Monoclinic Er2Cr3Sn5 from first principles

The starting structure is that of Ce2Co3Ge5 (Ima2), with Ce replaced by Er, Co replaced by Cr, and Ge replaced by Sn.

VASP relaxed the atoms and the lattice in PBE, with PBE PAW potentials (Cr_pv, Sn_d, Er_3), a 520 eV cutoff, Gaussian smearing of 0.1 eV and 5×5×5 k-points along the computed cell's own vectors. The spins are collinear and spin–orbit coupling is left out, so no moment has an orbital part. An atom's moment is the part within a sphere round it, so the atoms' moments needn't add up to the cell's. In a test, such moments on V to Ni lay typically 0.2 to 0.4 μB from measured ordered moments. In a test, a search of spin orders like the one below ended with antiparallel spins for three in four known antiferromagnets, and with parallel ones for seven in eight ferromagnets.

Computing times, on virtual CPUs of a shared Intel Xeon server
Method | k-points | Work | Runs | Total CPU time
PBE (VASP) | 5×5×5 | 1 cell of 20 atoms, relaxed | 11 | 34 h
A total includes any relaxation, mostly from another method's geometry, and further runs for band edges, spin states, other properties or references, whose cells and meshes can differ.

The 4f electrons of Er are frozen in the core, as in Er³⁺, so no computed moment includes theirs. By Hund's rules the free ion has 9 μB, from spin and orbit together, and a crystal's field can lower that. The PBE formation energy is against the pure elements, each relaxed by the same method, and has no fitted corrections. In a test on known compounds, such values lay typically 0.05 eV per atom from measured enthalpies, and over 0.18 in one case of ten. It doesn't show whether the crystal is stable against other compounds.

The crystal is monoclinic (C2/c). Its 20-atom cell in JSON:
{"lattice_angstrom": [[-3.0371, 6.9608, 5.2248], [3.0371, -6.9608, 5.2248], [3.0659, 6.9734, -5.2248]], "species": ["Cr", "Cr", "Cr", "Cr", "Cr", "Cr", "Sn", "Sn", "Sn", "Sn", "Sn", "Sn", "Sn", "Sn", "Sn", "Sn", "Er", "Er", "Er", "Er"], "fractional": [[0.7527, 0.2527, 0.5], [0.7473, 0.7473, 0.0], [0.0244, 0.4339, 0.1005], [0.4755, 0.5661, 0.3995], [0.1666, 0.076, 0.6005], [0.3334, 0.9239, 0.8995], [0.2555, 0.7555, 0.5], [0.2445, 0.2445, 0.0], [0.9488, 0.254, 0.7021], [0.5519, 0.2467, 0.2979], [0.5511, 0.7459, 0.7979], [0.948, 0.7532, 0.2021], [0.8833, 0.1961, 0.1699], [0.6166, 0.8038, 0.3301], [0.4737, 0.2865, 0.6699], [0.0262, 0.7135, 0.8301], [0.6426, 0.2328, 0.9175], [0.8573, 0.7672, 0.5825], [0.1847, 0.2749, 0.4175], [0.3153, 0.7251, 0.0825]]}

Spin moments in μB, without the 4f electrons of Er, in the same order of atoms:
PBE: 3.02 −3.02 2.62 −2.62 −2.62 2.62 −0.01 0.01 −0.04 −0.04 0.04 0.04 −0.03 0.03 0.03 −0.03 0.02 −0.02 −0.02 0.02

Property | Method and value
Net spin moment of the 20-atom cell, without the 4f electrons of Er | PBE gives 0.00 μB
Formation energy | PBE gives −0.072 eV/atom
Volume | PBE gives 22.22 Å³ per atom

In PBE the state given has antiparallel spins that cancel, and no gap or one of under 0.1 eV. Its spins started with sizes of 3 μB on Cr. The crystal was first relaxed from a start with parallel spins, and two other patterns of signs were then tried at that geometry. The lower lay 73 meV per atom of Cr below the first state, so it was relaxed in its turn and is the one given. The first had parallel spins, with a net moment of 14.79 μB for this cell. An order that wasn't tried may lie lower. The relaxation kept the symmetry of the atoms and their starting spins. Any distortions of under 0.02 Å were then averaged out. The crystal started in the space group Ima2 and ended in C2/c. That change may belong to this one state at 0 K, and need not be seen in a sample.